Relaxed structures: Ti2Pd2In

The outermost plane of Pd on both faces of a (100) film of Ti2Pd2In was replaced by Cu, Ag or Pt. The film has 15 atoms in its cell. They relaxed, at the in-plane lattice that an earlier step gave it.

A (100) film of Ti2Pd2In, about 11 Å thick (on the ordered crystal's own axes), relaxed in PBEsol:
15
Lattice="7.3165 0 0 0 3.0981 0 0 0 22.8372" pbc="T T F"
Ti 4.997 0 6.798
Pd 2.825 1.549 6.8
In 0.088 1.549 7.623
Pd 4.615 1.549 8.765
Ti 2.425 0 8.954
Ti 6.106 0 10.21
Pd 0.939 1.549 10.45
In 3.658 1.549 11.419
Pd 6.377 1.549 12.388
Ti 1.211 0 12.627
Ti 4.891 0 13.883
Pd 2.702 1.549 14.072
In 7.229 1.549 15.214
Ti 2.319 0 16.039
Pd 4.492 1.549 16.037

A (100) film of Ti2Pd2In, about 11 Å thick (on the ordered crystal's own axes), relaxed in r2SCAN:
15
Lattice="7.3165 0 0 0 3.0981 0 0 0 22.8372" pbc="T T F"
Ti 5.01 0 6.737
Pd 2.841 1.549 6.726
In 0.104 1.549 7.557
Pd 4.625 1.549 8.732
Ti 2.419 0 8.917
Ti 6.111 0 10.19
Pd 0.945 1.549 10.441
In 3.658 1.549 11.419
Pd 6.371 1.549 12.396
Ti 1.206 0 12.647
Ti 4.897 0 13.92
Pd 2.692 1.549 14.105
In 7.213 1.549 15.28
Ti 2.306 0 16.1
Pd 4.475 1.549 16.111

A (100) film of Ti2Pd2In, about 11 Å thick (on the ordered crystal's own axes), with Cu for the outermost Pd, spin-polarized, relaxed in PBEsol:
15
Lattice="7.3165 0 0 0 3.0981 0 0 0 22.2407" pbc="T T F"
Ti 5.072 0 6.475
Cu 2.82 1.549 6.586
In 0.157 1.549 7.337
Pd 4.618 1.549 8.437
Ti 2.463 0 8.666
Ti 6.091 0 9.935
Pd 0.935 1.549 10.147
In 3.658 1.549 11.12
Pd 6.381 1.549 12.093
Ti 1.225 0 12.306
Ti 4.854 0 13.574
Pd 2.699 1.549 13.803
In 7.16 1.549 14.903
Cu 4.496 1.549 15.654
Ti 2.244 0 15.765

A (100) film of Ti2Pd2In, about 11 Å thick (on the ordered crystal's own axes), with Cu for the outermost Pd, spin-polarized, relaxed in r2SCAN (doubtful):
15
Lattice="7.3165 0 0 0 3.0981 0 0 0 22.2407" pbc="T T F"
Ti 5.149 0 6.356
Cu 2.867 1.549 6.521
In 0.221 1.549 7.278
Pd 4.68 1.549 8.374
Ti 2.518 0 8.657
Ti 6.08 0 9.943
Pd 0.93 1.549 10.127
In 3.658 1.549 11.12
Pd 6.387 1.549 12.113
Ti 1.236 0 12.298
Ti 4.798 0 13.584
Pd 2.636 1.549 13.866
In 7.096 1.549 14.963
Cu 4.45 1.549 15.719
Ti 2.168 0 15.885

A (100) film of Ti2Pd2In, about 11 Å thick (on the ordered crystal's own axes), with Ag for the outermost Pd, spin-polarized, relaxed in PBEsol:
15
Lattice="7.3165 0 0 0 3.0981 0 0 0 22.2407" pbc="T T F"
Ag 2.802 1.549 6.32
Ti 5.209 0 6.434
In 0.161 1.549 7.415
Pd 4.613 1.549 8.389
Ti 2.487 0 8.74
Ti 6.067 0 9.921
Pd 0.939 1.549 10.162
In 3.658 1.549 11.12
Pd 6.377 1.549 12.079
Ti 1.249 0 12.319
Ti 4.829 0 13.5
Pd 2.703 1.549 13.851
In 7.155 1.549 14.826
Ti 2.107 0 15.807
Ag 4.515 1.549 15.921

A (100) film of Ti2Pd2In, about 11 Å thick (on the ordered crystal's own axes), with Ag for the outermost Pd, spin-polarized, relaxed in r2SCAN (doubtful):
15
Lattice="7.3165 0 0 0 3.0981 0 0 0 22.2407" pbc="T T F"
Ag 2.845 1.549 6.231
Ti 5.284 0 6.3
In 0.216 1.549 7.382
Pd 4.683 1.549 8.311
Ti 2.544 0 8.699
Ti 6.071 0 9.918
Pd 0.943 1.549 10.153
In 3.658 1.549 11.12
Pd 6.374 1.549 12.088
Ti 1.246 0 12.323
Ti 4.772 0 13.542
Pd 2.633 1.549 13.929
In 7.1 1.549 14.859
Ti 2.032 0 15.941
Ag 4.471 1.549 16.01

A (100) film of Ti2Pd2In, about 11 Å thick (on the ordered crystal's own axes), with Pt for the outermost Pd, spin-polarized, relaxed in PBEsol:
15
Lattice="7.3165 0 0 0 3.0981 0 0 0 22.2407" pbc="T T F"
Ti 4.926 0 6.442
Pt 2.817 1.549 6.541
In 0.046 1.549 7.292
Pd 4.639 1.549 8.49
Ti 2.415 0 8.625
Ti 6.11 0 9.928
Pd 0.932 1.549 10.139
In 3.658 1.549 11.12
Pd 6.385 1.549 12.102
Ti 1.207 0 12.312
Ti 4.901 0 13.616
Pd 2.678 1.549 13.751
In 7.271 1.549 14.949
Pt 4.499 1.549 15.7
Ti 2.39 0 15.799

A (100) film of Ti2Pd2In, about 11 Å thick (on the ordered crystal's own axes), with Pt for the outermost Pd, spin-polarized, relaxed in r2SCAN (doubtful):
15
Lattice="7.3165 0 0 0 3.0981 0 0 0 22.2407" pbc="T T F"
Ti 4.939 0 6.295
Pt 2.772 1.549 6.523
In 0.04 1.549 7.254
Pd 4.69 1.549 8.435
Ti 2.477 0 8.612
Ti 6.068 0 9.974
Pd 0.914 1.549 10.096
In 3.658 1.549 11.12
Pd 6.402 1.549 12.145
Ti 1.248 0 12.267
Ti 4.839 0 13.628
Pd 2.627 1.549 13.806
In 7.277 1.549 14.987
Pt 4.544 1.549 15.718
Ti 2.378 0 15.946
